Relaxed structures: YPd6Sb4

One point defect at a time was put into YPd6Sb4: Sb vacancy (6-fold site); Xe interstitial. The perfect cell has 33 atoms. Its lattice was held, and the atoms relaxed.

A neutral Sb vacancy (6-fold site) in YPd6Sb4 (P-6m2), 33-atom cell, relaxed in r2SCAN:
32
Lattice="7.7081 0 4.1569 -3.854 6.6754 4.1569 -3.854 -6.6754 4.1569" pbc="T T T"
Pd -1.422 -3.573 4.112
Y 0.084 -0.048 4.157
Pd 3.913 0.451 4.206
Pd 2.383 3.018 4.202
Pd -2.261 3.151 4.159
Pd -2.228 -1.423 6.108
Sb -1.468 -5.436 6.235
Sb 0.12 -2.686 6.236
Pd 2.4 -1.455 6.22
Pd -5.444 -1.307 6.235
Sb -2.199 1.208 6.164
Sb 2.19 1.187 6.245
Pd 0.008 2.631 6.216
Sb -3.787 4.185 6.226
Pd 5.434 -1.322 6.255
Sb 5.563 1.301 6.306
Sb 3.604 4.397 6.265
Pd -1.394 5.324 6.251
Pd 3.117 -4.54 6.417
Pd -3.735 -4.035 6.363
Pd -3.993 0.551 8.128
Y 3.752 -6.592 8.325
Sb 3.833 -2.426 8.277
Y -0.123 0.047 8.303
Pd 3.849 0.383 8.311
Pd 2.526 2.992 8.314
Pd -2.288 3.061 8.265
Sb 0.126 4.378 8.314
Sb -3.69 -2.106 8.35
Pd 1.38 -3.493 8.499
Pd -2.218 -0.429 10.21
Sb 1.848 1.356 10.362

A neutral Sb vacancy (6-fold site) in YPd6Sb4 (P-6m2), 33-atom cell, relaxed in PBEsol:
32
Lattice="7.6265 0 4.136 -3.8133 6.6048 4.136 -3.8133 -6.6048 4.136" pbc="T T T"
Pd -1.417 -3.519 4.092
Y 0.115 -0.066 4.136
Pd -2.21 3.184 4.123
Pd 3.89 0.434 4.213
Pd 2.339 2.987 4.18
Pd -2.203 -1.418 6.037
Pd 2.407 -1.455 6.145
Sb -2.192 1.209 6.085
Pd 0.011 2.62 6.12
Sb -1.421 -5.383 6.205
Sb 0.138 -2.682 6.202
Pd -5.376 -1.299 6.204
Sb 2.174 1.169 6.215
Sb -3.739 4.138 6.193
Sb 3.545 4.363 6.234
Pd 5.363 -1.32 6.288
Sb 5.484 1.294 6.323
Pd -1.35 5.248 6.263
Pd 3.026 -4.467 6.364
Pd -3.687 -3.988 6.371
Pd -3.938 0.596 8.061
Sb 3.755 -2.457 8.238
Y -0.153 0.055 8.245
Pd -2.244 3.019 8.195
Y 3.689 -6.5 8.298
Sb -3.622 -2.023 8.306
Pd 3.764 0.322 8.284
Pd 2.548 2.932 8.272
Sb 0.188 4.294 8.272
Pd 1.328 -3.493 8.483
Pd -2.245 -0.387 10.18
Sb 1.807 1.353 10.31

A neutral Xe interstitial in YPd6Sb4 (P-6m2), 33-atom cell, relaxed in r2SCAN:
34
Lattice="7.7081 0 4.1569 -3.854 6.6754 4.1569 -3.854 -6.6754 4.1569" pbc="T T T"
Pd 2.559 -1.005 2.349
Pd -1.903 -1.566 2.522
Pd -2.286 -4.142 3.91
Pd -2.402 2.901 3.96
Y -0.106 0.621 4.14
Pd 3.871 0.942 4.092
Y -3.729 6.442 4.203
Sb 4.37 -1.761 4.329
Pd 1.952 2.994 4.405
Sb -0.306 4.393 4.445
Sb -3.575 -1.921 4.583
Sb -0.616 -2.315 4.922
Pd 1.88 -1.234 4.956
Pd 1.566 5.433 5.97
Sb 1.62 -5.385 6.128
Sb 5.525 1.016 6.147
Sb -5.563 1.05 6.061
Sb -1.638 -5.111 6.248
Sb 2.123 1.078 6.25
Sb -2.277 1.194 6.203
Sb -3.368 4.164 6.171
Sb 3.636 3.986 6.274
Pd -3.916 -3.826 6.464
Pd -5.626 -1.461 6.549
Pd 0.106 2.825 6.759
Pd -2.212 -1.384 6.928
Xe 1.211 -2.218 7.546
Pd 2.717 -4.476 8.244
Pd 3.826 0.633 8.213
Pd -2.32 2.891 8.208
Y -0.191 0.282 8.314
Pd -4.037 0.461 8.263
Pd 2.527 3.214 8.522
Pd 0.051 2.685 9.831

A neutral Xe interstitial in YPd6Sb4 (P-6m2), 33-atom cell, relaxed in PBEsol:
34
Lattice="7.6265 0 4.136 -3.8133 6.6048 4.136 -3.8133 -6.6048 4.136" pbc="T T T"
Pd 2.531 -0.972 2.359
Pd -1.914 -1.57 2.527
Pd -2.284 -4.105 3.887
Pd -2.392 2.879 3.936
Y -0.099 0.574 4.113
Pd 3.821 0.947 4.092
Y -3.691 6.359 4.161
Sb 4.36 -1.707 4.292
Pd 1.904 2.953 4.385
Sb -0.33 4.352 4.445
Sb -3.559 -1.9 4.592
Sb -0.602 -2.33 4.938
Pd 1.885 -1.252 4.946
Pd 1.569 5.361 5.933
Sb -5.49 1.075 6.012
Sb 1.59 -5.324 6.101
Sb 5.477 1 6.117
Sb -3.347 4.12 6.148
Sb -1.618 -5.029 6.224
Sb 2.078 1.062 6.235
Sb -2.241 1.164 6.164
Sb 3.647 3.913 6.168
Pd -3.896 -3.791 6.443
Pd -5.536 -1.425 6.5
Pd 0.093 2.814 6.716
Pd -2.185 -1.38 6.929
Xe 1.229 -2.172 7.478
Pd 2.665 -4.405 8.202
Pd -4.009 0.463 8.229
Pd 3.802 0.612 8.155
Pd -2.28 2.841 8.16
Y -0.188 0.275 8.292
Pd 2.504 3.176 8.428
Pd 0.048 2.697 9.784
